Se2S7 (P1)

Se2S7 was derived from Te (P3121) by replacing Te by Se, then replacing 77.8% of the Se by S in an ordered pattern.

PBE+D3(BJ): plane-wave DFT (GPAW), gave the structure
LDA: plane-wave DFT (VASP), at the PBE+D3(BJ) geometry

Computing times, on virtual CPUs of a shared server
Method | k-points | One run
PBE+D3(BJ) (GPAW) | 5×5×5 | 2.3 min on 2 CPUs
LDA (VASP) | 5×5×5 | not given
One run is the wall time to compute the 9-atom cell from scratch, at fixed geometry with those k-points, plus any analysis of its bands, orbitals and charges, which differs between methods.

The formation energy's elemental references include the S8 molecule.

The crystal is triclinic (P1). Its primitive cell in JSON:
{"lattice_angstrom": [[4.1042, 0.0076, 4.5843], [-2.0512, 3.7353, 4.5934], [-2.0537, -3.7232, 4.5763]], "species": ["S", "S", "S", "S", "S", "S", "S", "Se", "Se"], "fractional": [[0.2441, 0.0469, 0.0446], [0.1461, 0.3551, 0.1623], [0.4888, 0.6968, 0.4871], [0.817, 0.0326, 0.8362], [0.2509, 0.2634, 0.4696], [0.5856, 0.6078, 0.7958], [0.9344, 0.9332, 0.1372], [0.5998, 0.3604, 0.3653], [0.9333, 0.7038, 0.7017]]}

Method | Band gap (eV) | Formation energy (eV/atom) | Volume per atom (Å³) | Harmonic-mean electron mass (m_e)
PBE+D3(BJ) | 1.43 | −0.055 | 23.39 | n/a
LDA | 1.32 | n/a | n/a | 0.884

In PBE+D3(BJ) the gap is indirect; the valence edge is mainly S p; the conduction edge is mainly S p and Se p. The machine-learned potential MACE-MPA-0+D3(BJ) has no result, as it relaxes the crystal to another structure.